Relaxed structures: UWB4

In UWB4, one U atom in 4 was replaced by Sr, Zr or Hf. All runs used one cell of 24 atoms, in which the atoms and the lattice relaxed.

Sr substituting for U in UWB4 (Cmmm), 1 in 4, spin-polarized, relaxed in PBEsol (our DFT code):
{"group": "Imm2", "cell": {"a": 7.249, "b": 7.349, "c": 9.4}, "sites": [["B", "4c", 0.2483, 0.5, 0.5915], ["B", "4c", 0.2486, 0.5, 0.4056], ["B", "8e", 0.2488, 0.2261, 0.158], ["B", "8e", 0.2493, 0.3787, 0.0041], ["B", "8e", 0.2495, 0.2786, 0.3401], ["Sr", "2b", 0, 0.5, 0.8007], ["U", "2a", 0, 0, 0.3029], ["U", "2a", 0, 0, 0.6969], ["U", "2b", 0, 0.5, 0.1999], ["W", "4d", 0, 0.1725, 0.0018], ["W", "4d", 0, 0.3188, 0.4963]]}

Sr substituting for U in UWB4 (Cmmm), 1 in 4, spin-polarized, relaxed in r2SCAN (VASP) (doubtful):
{"group": "Imm2", "cell": {"a": 7.352, "b": 7.404, "c": 9.508}, "sites": [["B", "4c", 0.2483, 0.5, 0.4063], ["B", "4c", 0.2488, 0.5, 0.5913], ["B", "8e", 0.249, 0.2776, 0.3417], ["B", "8e", 0.2499, 0.1235, 0.5028], ["B", "8e", 0.25, 0.2252, 0.1575], ["Sr", "2b", 0, 0.5, 0.8008], ["U", "2a", 0, 0, 0.3005], ["U", "2a", 0, 0, 0.7011], ["U", "2b", 0, 0.5, 0.1985], ["W", "4d", 0, 0.1713, 0.0022], ["W", "4d", 0, 0.3233, 0.4957]]}

Zr substituting for U in UWB4 (Cmmm), 1 in 4, spin-polarized, relaxed in PBEsol (our DFT code):
{"group": "Imm2", "cell": {"a": 7.146, "b": 7.303, "c": 9.314}, "sites": [["B", "4c", 0.2471, 0.5, 0.5944], ["B", "4c", 0.2498, 0.5, 0.4061], ["B", "8e", 0.2463, 0.3816, 0], ["B", "8e", 0.2484, 0.2245, 0.84], ["B", "8e", 0.2484, 0.2751, 0.6597], ["U", "2a", 0, 0, 0.303], ["U", "2a", 0, 0, 0.6974], ["U", "2b", 0, 0.5, 0.2001], ["W", "4d", 0, 0.1778, 0.0009], ["W", "4d", 0, 0.3173, 0.499], ["Zr", "2b", 0, 0.5, 0.7998]]}

Zr substituting for U in UWB4 (Cmmm), 1 in 4, spin-polarized, relaxed in r2SCAN (VASP) (doubtful):
{"group": "Imm2", "cell": {"a": 7.241, "b": 7.346, "c": 9.394}, "sites": [["B", "4c", 0.2482, 0.5, 0.5941], ["B", "4c", 0.2498, 0, 0.9065], ["B", "8e", 0.2476, 0.3803, 0.9996], ["B", "8e", 0.2478, 0.2757, 0.6594], ["B", "8e", 0.2489, 0.2251, 0.8407], ["U", "2a", 0, 0, 0.3007], ["U", "2a", 0, 0, 0.7008], ["U", "2b", 0, 0.5, 0.1983], ["W", "4d", 0, 0.1775, 0.0006], ["W", "4d", 0, 0.3212, 0.4989], ["Zr", "2b", 0, 0.5, 0.8007]]}

Hf substituting for U in UWB4 (Cmmm), 1 in 4, spin-polarized, relaxed in PBEsol (our DFT code):
{"group": "Imm2", "cell": {"a": 7.14, "b": 7.297, "c": 9.303}, "sites": [["B", "4c", 0.2465, 0.5, 0.5949], ["B", "4c", 0.2498, 0.5, 0.4062], ["B", "8e", 0.2459, 0.3818, 0.9995], ["B", "8e", 0.2478, 0.2248, 0.84], ["B", "8e", 0.2478, 0.2751, 0.6599], ["Hf", "2b", 0, 0.5, 0.7997], ["U", "2a", 0, 0, 0.303], ["U", "2a", 0, 0, 0.6974], ["U", "2b", 0, 0.5, 0.2002], ["W", "4d", 0, 0.1781, 0.001], ["W", "4d", 0, 0.3168, 0.4991]]}

Hf substituting for U in UWB4 (Cmmm), 1 in 4, spin-polarized, relaxed in r2SCAN (VASP) (doubtful):
{"group": "Imm2", "cell": {"a": 7.23, "b": 7.338, "c": 9.38}, "sites": [["B", "4c", 0.2475, 0.5, 0.5947], ["B", "4c", 0.2496, 0, 0.9066], ["B", "8e", 0.2471, 0.3806, 0.999], ["B", "8e", 0.2473, 0.2759, 0.6597], ["B", "8e", 0.2482, 0.2255, 0.8407], ["Hf", "2b", 0, 0.5, 0.8004], ["U", "2a", 0, 0, 0.3008], ["U", "2a", 0, 0, 0.7007], ["U", "2b", 0, 0.5, 0.1982], ["W", "4d", 0, 0.1778, 0.0007], ["W", "4d", 0, 0.321, 0.4991]]}
